Crystal record: Sr2Ca4Te3Se3 (C2/m)

Sr2Ca4Te3Se3 was modelled from SrCa2Te3 (Immm) by replacing 50% of the Te by Se in an ordered pattern.

Method
r2SCAN: meta-GGA DFT (our DFT code), gave the structure
G0W0@PBE: many-body GW (VASP), at the r2SCAN geometry
PBEsol: plane-wave DFT (our DFT code), relaxed for itself

Computing times, on virtual CPUs of a shared AMD EPYC server
Method | k-points | One run
r2SCAN (our DFT code) | 4×4×3 | 1.8 min on 1 CPU
PBEsol (our DFT code) | 4×4×3 | 64 s on 1 CPU
r2SCAN+D3(BJ) (VASP) | 4×4×3 | not given
MS0 (VASP) | 4×4×3 | not given
HSE06 (our DFT code) | 2×2×2 | 81 s on 1 CPU
DD-r2SCANH (our DFT code) | 2×2×2 | 67 s on 2 CPUs
G0W0@PBE (VASP) | 2×2×2 | not given
evGW0@r2SCAN (VASP) | 2×2×2 | not given
One run is the wall time to compute the 12-atom cell from scratch, at fixed geometry with those k-points, plus any analysis of its bands, orbitals and charges, which differs between methods. One run of DD-r2SCANH (our DFT code) leaves out the run for its permittivity.

The G0W0@PBE gap is rough, as its basis and k-mesh aren't fully converged. Spin-orbit coupling is left out of the properties listed below, though the crystal holds Te.

Structure
{"space_group": "C2/m (No. 12)", "abc_angstrom": [7.702, 13.321, 7.681], "angles": [90, 109.44, 90], "sites": [["Ca", "8j", 0.2428, 0.3332, 0.2573], ["Sr", "4i", 0.2722, 0, 0.2533], ["Se", "2b", 0, 0.5, 0], ["Te", "2c", 0, 0, 0.5], ["Te", "4g", 0, 0.1714, 0], ["Se", "4h", 0, 0.3254, 0.5]]}

Stability
At 0 K, r2SCAN finds no imaginary vibration at the zone centre. Its r2SCAN energy of mixing from SrCa2Te3 and SrCa2Se3 in the Immm structure is +25 meV/atom.

Properties
Property | r2SCAN | G0W0@PBE | PBEsol
Band gap (eV) | 2.17 | 3.04 | 1.56
Formation energy (eV/atom) | −2.117 | n/a | −1.840
Volume per atom (Å³) | 30.97 | n/a | 29.78
Mean static permittivity | 12.4 | n/a | 13.3
Bulk modulus (GPa) | n/a | n/a | 43
Harmonic-mean hole mass (m_e) | 0.41 | n/a | 0.35

In r2SCAN the gap is indirect; the valence edge is mainly Te p and Se p; the conduction edge is mainly Ca d and Sr d. The self-consistent evGW0@r2SCAN in the program VASP gives a band gap of 3.35 eV.